Relaxed structures: BiAlO3

In BiAlO3, a fraction x of the Al atoms was replaced by Sc. Every composition used one cell of 10 atoms with 2 of these sites, and the atoms and the lattice relaxed.

BiAlO3 (R3c), relaxed in WC (GPAW):
{"group": "R3c", "cell": {"a": 5.374, "c": 13.293}, "sites": [["Al", "6a", 0, 0, 0.2214], ["Bi", "6a", 0, 0, 0.4941], ["O", "18b", 0.126, 0.3445, 0.2936]]}

BiAlO3 (R3c), relaxed in MS1 (VASP):
{"group": "R3c", "cell": {"a": 5.384, "c": 13.374}, "sites": [["Al", "6a", 0, 0, 0.2787], ["Bi", "6a", 0, 0, 0.0039], ["O", "18b", 0.0105, 0.4628, 0.0403]]}

BiAlO3 (R3c), relaxed in rSCAN (VASP):
{"group": "R3c", "cell": {"a": 5.354, "c": 13.276}, "sites": [["Al", "6a", 0, 0, 0.2213], ["Bi", "6a", 0, 0, 0.4952], ["O", "18b", 0.1304, 0.344, 0.2933]]}

Bi2ScAlO6 (R3), relaxed in HSE06 (our DFT code):
{"group": "R3", "cell": {"a": 5.562, "c": 13.976}, "sites": [["Al", "3a", 0, 0, 0.7198], ["Bi", "3a", 0, 0, 0.0074], ["Bi", "3a", 0, 0, 0.5065], ["O", "9b", 0.1162, 0.7789, 0.7855], ["O", "9b", 0.1268, 0.3643, 0.2926], ["Sc", "3a", 0, 0, 0.2246]]}

Bi2ScAlO6 (R3), relaxed in WC (GPAW):
{"group": "R3", "cell": {"a": 5.545, "c": 13.816}, "sites": [["Al", "3a", 0, 0, 0.7199], ["Bi", "3a", 0, 0, 0.0013], ["Bi", "3a", 0, 0, 0.4999], ["O", "9b", 0.1034, 0.7675, 0.788], ["O", "9b", 0.1149, 0.363, 0.2944], ["Sc", "3a", 0, 0, 0.2243]]}

Bi2ScAlO6 (R3), relaxed in MS1 (VASP):
{"group": "R3", "cell": {"a": 5.58, "c": 13.981}, "sites": [["Al", "3a", 0, 0, 0.7195], ["Bi", "3a", 0, 0, 0.0032], ["Bi", "3a", 0, 0, 0.5027], ["O", "9b", 0.1043, 0.7703, 0.7871], ["O", "9b", 0.1161, 0.3647, 0.2944], ["Sc", "3a", 0, 0, 0.223]]}

Bi2ScAlO6 (R3), relaxed in rSCAN (VASP):
{"group": "R3", "cell": {"a": 5.548, "c": 13.851}, "sites": [["Al", "3a", 0, 0, 0.2803], ["Bi", "3a", 0, 0, 0.4987], ["Bi", "3a", 0, 0, 0.9974], ["O", "9b", 0.0012, 0.5632, 0.5462], ["O", "9b", 0.0312, 0.4506, 0.0389], ["Sc", "3a", 0, 0, 0.7756]]}

Bi2ScAlO6 (R3), relaxed in LDA (CP2K):
{"group": "R3", "cell": {"a": 5.507, "c": 13.696}, "sites": [["Al", "3a", 0, 0, 0.2805], ["Bi", "3a", 0, 0, 0.5016], ["Bi", "3a", 0, 0, 0.9999], ["O", "9b", 0.0004, 0.5616, 0.5449], ["O", "9b", 0.0287, 0.4515, 0.0381], ["Sc", "3a", 0, 0, 0.7762]]}

BiScO3 (R3c), relaxed in HSE06 (our DFT code):
{"group": "R3c", "cell": {"a": 5.763, "c": 14.536}, "sites": [["Bi", "6a", 0, 0, 0.0137], ["O", "18b", 0.1088, 0.3594, 0.2861], ["Sc", "6a", 0, 0, 0.2244]]}

BiScO3 (R3c), relaxed in WC (GPAW):
{"group": "R3c", "cell": {"a": 5.714, "c": 14.29}, "sites": [["Bi", "6a", 0, 0, 0.4936], ["O", "18b", 0.0245, 0.4271, 0.0449], ["Sc", "6a", 0, 0, 0.2754]]}

BiScO3 (R3c), relaxed in MS1 (VASP):
{"group": "R3c", "cell": {"a": 5.769, "c": 14.565}, "sites": [["Bi", "6a", 0, 0, 0.4908], ["O", "18b", 0.0251, 0.4267, 0.0452], ["Sc", "6a", 0, 0, 0.2771]]}

BiScO3 (R3c), relaxed in rSCAN (VASP):
{"group": "R3c", "cell": {"a": 5.739, "c": 14.371}, "sites": [["Bi", "6a", 0, 0, 0.4922], ["O", "18b", 0.0254, 0.4277, 0.0454], ["Sc", "6a", 0, 0, 0.2754]]}

BiScO3 (R3c), relaxed in LDA (CP2K):
{"group": "R3c", "cell": {"a": 5.682, "c": 14.179}, "sites": [["Bi", "6a", 0, 0, 0.4947], ["O", "18b", 0.0229, 0.4285, 0.0444], ["Sc", "6a", 0, 0, 0.2758]]}
